Monoclinic AgAuB2O4 from first principles

AgAuB2O4 was built from AgBO2 (C2/c) by replacing 50% of the Ag by Au in an ordered pattern.

The geometry is from HSE06+D3 (VASP, 520 eV cutoff) under symmetry constraints. Values from r2SCAN+D3(BJ) (VASP) and the machine-learned potential MACE-MPA-0+D3(BJ) follow a separate relaxation.

Computing times, on virtual CPUs of a shared Intel Xeon server
Method | k-points | One run
HSE06+D3 (VASP) | 3×3×4 | not given
r2SCAN+D3(BJ) (VASP) | 6×6×7 | not given
r2SCAN (Quantum ESPRESSO) | 6×6×7 | 3.8 min on 12 CPUs
DD-r2SCANH (VASP) | 3×3×4 | not given
HSE06+BSE (VASP) | 6×6×8 | not given
MACE-MPA-0+D3(BJ) | n/a | under 1 s on 1 CPU
One run is the wall time to compute the 8-atom cell from scratch, at fixed geometry with those k-points, plus any analysis of its bands, orbitals and charges, which differs between methods. One run of DD-r2SCANH (VASP) leaves out the run for its permittivity. Semilocal runs correct the energies, forces and stresses of HSE06+D3 (VASP) for a coarse k-mesh, and a single run's time leaves them out. The time of a method with +BSE in its name includes its semilocal bands and screening, but not the run whose gap it borrows.

HSE06+D3 (VASP): In tests on layered crystals, this functional mostly had a layer's own lattice within 1%, but put the layers 2 to 3% too far apart. The HSE06+D3 k-mesh is coarse, which can put its gap about 0.05 eV off.

Property | HSE06+D3 | r2SCAN+D3(BJ) | MACE-MPA-0+D3(BJ)
Band gap (eV) | 3.64 | 2.18 | n/a
Formation energy (eV/atom) | n/a | −1.537 | −1.468
Volume per atom (Å³) | 12.86 | 12.51 | 12.89
Harmonic-mean electron mass (m_e) | n/a | 0.792 | n/a
Harmonic-mean hole mass (m_e) | n/a | 1.82 | n/a

In HSE06+D3 the gap is indirect. The hybrid DD-r2SCANH in the program VASP disagrees on the band gap, giving 4.64 eV. Excitons were added by the Bethe-Salpeter equation (HSE06+BSE, in VASP), on r2SCAN bands moved rigidly to the gap of HSE06+D3. In tests, such excitons' binding energies lay 10 to 90% above those of published calculations. The ions are held still. In a polar crystal their screening weakens the real binding, at times severalfold if it is well under 1 eV. The equation's k-mesh and limited bands can put its refractive index 5% off, or 10% near the absorption edge. HSE06's gap is often 1 to 3 eV too narrow in a wide-gap crystal, and about 1 eV in a thin film, which puts the excitons too low by as much, and an index up to 15% too high. In HSE06+BSE, the lowest direct exciton's binding energy is 0.58 eV and the mean refractive index at 589 nm is 2.03. The binding energy counts from the smallest direct gap, and that exciton is dark or weak.

At 0 K, rev-vdW-DF2 in the program VASP finds almost no stiffness against one strain, though local-orbital BLYP+D3(BJ) in the program SIESTA finds no imaginary vibration at the zone centre.

The crystal is monoclinic (C2). Its primitive cell in POSCAR format:
AgAuB2O4
1.0
3.0102 -4.4809 -0.0137
3.0102 4.4809 -0.0137
-1.3416 0 3.8191
B O Au Ag
2 4 1 1
Direct
0.4938 0.5062 0.25
0.4961 0.5039 0.75
0.7035 0.5528 0.5633
0.2674 0.456 0.432
0.4472 0.2965 0.9367
0.544 0.7326 0.068
0.9024 0.0976 0.25
0.1456 0.8544 0.75

B has 4 O at 1.44 to 1.51 Å.